Relaxed structures: ZrPd2Cu

The outermost plane of Cu on both faces of a (100) film of ZrPd2Cu was replaced by Ni, Ag or Au. The film has 16 atoms in its cell. They relaxed, at the in-plane lattice that an earlier step gave it.

A (100) film of ZrPd2Cu, about 8 Å thick ({110} on the underlying tetragonal axes), relaxed in PBEsol:
16
Lattice="7.7946 0 0 0 3.9449 0 0 0 18.9173" pbc="T T F"
Cu 0 1.972 6.5
Zr 3.897 1.972 6.527
Pd 1.997 0 6.56
Pd 5.797 0 6.56
Zr 0 0 8.428
Cu 3.897 0 8.458
Pd 1.982 1.972 8.479
Pd 5.813 1.972 8.479
Pd 1.916 0 10.438
Pd 5.879 0 10.438
Cu 0 1.972 10.459
Zr 3.897 1.972 10.489
Zr 0 0 12.391
Cu 3.897 0 12.417
Pd 1.9 1.972 12.357
Pd 5.895 1.972 12.357

A (100) film of ZrPd2Cu, about 8 Å thick ({110} on the underlying tetragonal axes), with Ni for the outermost Cu, relaxed in PBEsol:
16
Lattice="7.7946 0 0 0 3.9449 0 0 0 18.9168" pbc="T T F"
Pd 2.029 0 6.549
Pd 5.766 0 6.549
Zr 3.897 1.972 6.528
Ni 0 1.972 6.652
Zr 0 0 8.366
Cu 3.897 0 8.481
Pd 2.013 1.972 8.481
Pd 5.782 1.972 8.481
Pd 1.884 0 10.435
Pd 5.91 0 10.435
Cu 0 1.972 10.436
Zr 3.897 1.972 10.551
Ni 3.897 0 12.265
Zr 0 0 12.389
Pd 1.869 1.972 12.368
Pd 5.926 1.972 12.368

A (100) film of ZrPd2Cu, about 8 Å thick ({110} on the underlying tetragonal axes), with Ag for the outermost Cu, relaxed in PBEsol:
16
Lattice="7.7946 0 0 0 3.9449 0 0 0 18.9168" pbc="T T F"
Ag 0 1.972 6.226
Zr 3.897 1.972 6.526
Pd 2.052 0 6.558
Pd 5.742 0 6.558
Zr 0 0 8.403
Cu 3.897 0 8.496
Pd 2 1.972 8.494
Pd 5.795 1.972 8.494
Pd 1.898 0 10.423
Pd 5.897 0 10.423
Cu 0 1.972 10.421
Zr 3.897 1.972 10.513
Zr 0 0 12.391
Pd 1.845 1.972 12.359
Pd 5.95 1.972 12.359
Ag 3.897 0 12.691

A (100) film of ZrPd2Cu, about 8 Å thick ({110} on the underlying tetragonal axes), with Au for the outermost Cu, relaxed in PBEsol:
16
Lattice="7.7946 0 0 0 3.9449 0 0 0 18.9168" pbc="T T F"
Au 0 1.972 6.335
Pd 2.068 0 6.549
Pd 5.727 0 6.549
Zr 3.897 1.972 6.504
Zr 0 0 8.373
Cu 3.897 0 8.494
Pd 2.029 1.972 8.505
Pd 5.766 1.972 8.505
Pd 1.868 0 10.412
Pd 5.926 0 10.412
Cu 0 1.972 10.423
Zr 3.897 1.972 10.544
Zr 0 0 12.412
Pd 1.829 1.972 12.368
Pd 5.965 1.972 12.368
Au 3.897 0 12.582
